Crystal record: MnFe5PdNi3 (P4mm)

The starting structure is that of NiFe (P4/mmm), with 1/5 of the Ni replaced by Mn and 1/5 of the Ni replaced by Pd in one ordered arrangement.

How was it computed?
The geometry is from r2SCAN (our DFT code, 500 eV cutoff) under symmetry constraints. Single-point runs followed with SOGGA (VASP). Values from the machine-learned potential PET-OMat-S follow a separate relaxation.

Computing times, on virtual CPUs of a shared AMD EPYC server
Method | k-points | One run
r2SCAN (our DFT code) | 12×12×2 | 2.3 min on 2 CPUs
SOGGA (VASP) | 12×12×2 | not given
r2SCAN (our DFT code, second run) | 12×12×2 | 2.3 min on 1 CPU
PET-OMat-S | n/a | under 1 s on 1 CPU
PBEsol+DMFT (w2dynamics) | 14×14×2 | not given
One run is the wall time to compute the 10-atom cell from scratch, at fixed geometry with those k-points, plus any analysis of its bands, orbitals and charges, which differs between methods. DMFT's k-points and times are for primitive cells, which can have fewer atoms, and one run covers its bands and all the iterations of its loop.

r2SCAN tends to overstate a metal's moments. The formation energy's elemental references include antiferromagnetic fcc Mn. SOGGA is a GGA for solids, which keeps the gradient expansion to second order. The density of states is a broadened average over interpolated bands, and can be 20% or more from the value at the Fermi level itself. The spins were started parallel, and another order may lie lower.

Where are the atoms?
The crystal is tetragonal (P4mm). Its primitive cell in POSCAR format:
MnFe5PdNi3
1.0
2.602 0 0
0 2.602 0
0 0 17.9093
Mn Fe Ni Pd
1 5 3 1
Direct
0.5 0.5 0.909
0 0 0.0152
0 0 0.2041
0 0 0.3944
0 0 0.5845
0 0 0.802
0.5 0.5 0.1093
0.5 0.5 0.2994
0.5 0.5 0.4893
0.5 0.5 0.6928

What does the calculation predict?
Formation energy (eV/atom): r2SCAN gives −0.047, PET-OMat-S gives −0.015
Bulk modulus (GPa): PET-OMat-S gives 100
Density of states within 0.4 eV of E_F (states/eV per atom): r2SCAN gives 0.66, SOGGA gives 0.98

What is known of its stability?
At 0 K, PBEsol in our DFT code finds no imaginary vibration at the zone centre.